Mo2Ni6Ge3 (Pmmn)

The starting structure is that of Mo2Ni6P3 (Pmmn), with P replaced by Ge.

Method
VASP relaxed the atoms and the lattice in PBE, with PBE PAW potentials (Ni_pv, Ge_d, Mo_pv), a 520 eV cutoff, Gaussian smearing of 0.1 eV and 8×2×5 k-points along the computed cell's own vectors. The spins are collinear and spin–orbit coupling is left out, so no moment has an orbital part. An atom's moment is the part within a sphere round it, so the atoms' moments needn't add up to the cell's.

Computing times, on virtual CPUs of a shared server
Method | k-points | Work | Runs | Total CPU time
PBE (VASP) | 8×2×5 | 1 cell of 22 atoms, relaxed | 5 | 9.9 h
A total includes any relaxation, mostly from another method's geometry, and further runs for band edges, spin states, other properties or references, whose cells and meshes can differ.

The PBE formation energy is against the pure elements, each relaxed by the same method, and has no fitted corrections. In a test on known compounds, such values lay typically 0.05 eV per atom from measured enthalpies, and over 0.18 in one case of ten. It doesn't show whether the crystal is stable against other compounds.

Structure
The crystal is orthorhombic, Pmmn (No. 59, origin choice 1), with a = 3.542 Å, b = 13.572 Å, c = 5.861 Å. These and the sites are of the conventional cell, and the computed one has 22 atoms.

Element | Site | Position | Spin moment in PBE (μB)
Ni | 4e | 0, 0.3934, 0.4332 | 0.00
Ni | 2b | 0, 1/2, 0.0757 | 0.00
Ni | 4e | 0, 0.2115, 0.3751 | 0.00
Ni | 2a | 0, 0, 0.2531 | 0.00
Ge | 4e | 0, 0.3697, 0.8244 | 0.00
Ge | 2a | 0, 0, 0.6629 | 0.00
Mo | 4e | 0, 0.1777, 0.8632 | 0.00

Results
Net spin moment of the 22-atom cell: PBE gives 0.00 μB
Formation energy: PBE gives −0.148 eV/atom
Volume: PBE gives 12.81 Å³ per atom

In PBE the state given has no atom with a moment of 0.1 μB or more, and no gap or one of under 0.1 eV. Its spins started with sizes of 1.5 μB on Ni. The crystal was first relaxed from a start with parallel spins, and two other patterns of signs were then tried at that geometry. Both ended with much the same moments as the first. An order that wasn't tried may lie lower. The relaxation kept the symmetry of the atoms and their starting spins. Any distortions of under 0.02 Å were then averaged out.